Crystal record: HfGaSe (P4/nmm)

The starting structure is a calculated one from the Alexandria database (agm001028141).

Method
Structure relaxed by r2SCAN in our DFT code. Relaxed separately: the hybrid HSE06 (our DFT code).

Computing times, on virtual CPUs of a shared AMD EPYC server
Method | k-points | One run
r2SCAN (our DFT code) | 10×10×4 | 50 s on 1 CPU
SCAN (VASP) | 10×10×4 | not given
HSE06 (our DFT code) | 8×8×3 | 36 s on 4 CPUs
HSEsol+SOC (our DFT code) | 8×8×3 | 1.7 min on 12 CPUs
One run is the wall time to compute the 6-atom cell from scratch, at fixed geometry with those k-points, plus any analysis of its bands, orbitals and charges, which differs between methods.

The plasma energy is the unscreened one, from the bands' slopes on the Fermi surface, which was sampled on a fine grid of its own, and not on the k-mesh. It is not the plasmon's energy, which is shifted by transitions between bands. Among metals that have been measured, Drude fits to optical data mostly come within 10% of such values for simple and noble metals. They are up to about 40% lower for transition metals and their compounds, and lower still for strongly correlated ones. The mean over directions is a root mean square, and can be far from the value in any one direction: here the values in the basal plane and along c differ by a factor of up to 4.4. Spin-orbit coupling can matter with Hf: in tests on metals with 5d elements, it lowered the plasma energy by 5% typically and 17% at most. The resistivity is only the part that phonons cause in a perfect, ordered crystal, by the Boltzmann equation with harmonic phonons and no thermal expansion. In tests, half of 74 compounds measured 1.1 to 2 times r2SCAN's value, or 1.2 to 2.1 times PBEsol's, in part from their defects. A quarter measured more, carbides often several times as much, and a few about a third less than was computed. Spin-orbit coupling is left out, and can matter with Hf: in tests with Ta, W, Re, Ir and Pt, leaving it out put the resistivity 4 to 36% low. The mean over directions is the inverse of the mean conductivity, and is near a polycrystal's value. HSE06 tends to make a metal's bands too wide and its moments too large, so a GGA is often nearer to measurement.

Structure
The crystal is tetragonal (P4/nmm). Its primitive cell in JSON:
{"lattice_angstrom": [[3.6552, 0.0, 0.0], [0.0, 3.6552, 0.0], [0.0, 0.0, 8.4691]], "species": ["Ga", "Ga", "Se", "Se", "Hf", "Hf"], "fractional": [[0.0, 0.0, 0.0], [0.5, 0.5, 0.0], [0.5, 0.0, 0.6179], [0.0, 0.5, 0.3821], [0.5, 0.0, 0.2705], [0.0, 0.5, 0.7295]]}

Properties
Formation energy (eV/atom): r2SCAN gives −0.963, HSE06 gives −0.962
Volume per atom (Å³): r2SCAN gives 18.86, HSE06 gives 18.86
Resistivity from phonons at 300 K (mean over directions), in μΩ cm: r2SCAN gives 25.9
Drude plasma energy (mean over directions), in eV: r2SCAN gives 4.79

It has no band gap in r2SCAN, and the states at the Fermi level are mainly Hf d and Ga p. It has none in HSE06 or HSEsol+SOC either.

Stability
At 0 K, r2SCAN finds no imaginary vibration in a supercell of 192 atoms, though HSE06 finds almost no stiffness against one strain.